Relaxed structures: WMoTe4

Biaxial strain was applied to WMoTe4 in the (0001) plane. Positive strain is tensile. The atoms and the rest of the lattice relaxed, so that the only stress is the imposed one.

WMoTe4 (P-6m2), -0.75% biaxial strain in the (0001) plane, relaxed in rev-vdW-DF2 (VASP):
{"group": "P-6m2", "cell": {"a": 3.508, "c": 14.141}, "sites": [["Mo", "1b", 0, 0, 0.5], ["Te", "2g", 0, 0, 0.1297], ["Te", "2i", "2/3", "1/3", 0.3709], ["W", "1e", "2/3", "1/3", 0]]}

WMoTe4 (P-6m2), -2.25% biaxial strain in the (0001) plane, relaxed in rev-vdW-DF2 (VASP):
{"group": "P-6m2", "cell": {"a": 3.455, "c": 14.253}, "sites": [["Mo", "1b", 0, 0, 0.5], ["Te", "2g", 0, 0, 0.1302], ["Te", "2i", "2/3", "1/3", 0.3705], ["W", "1e", "2/3", "1/3", 0]]}

WMoTe4 (P-6m2), -2.25% biaxial strain in the (0001) plane, other dimensions held, relaxed in rev-vdW-DF2 (VASP):
{"group": "P-6m2", "cell": {"a": 3.455, "c": 14.089}, "sites": [["Mo", "1b", 0, 0, 0.5], ["Te", "2g", 0, 0, 0.1316], ["Te", "2i", "2/3", "1/3", 0.3692], ["W", "1e", "2/3", "1/3", 0]]}
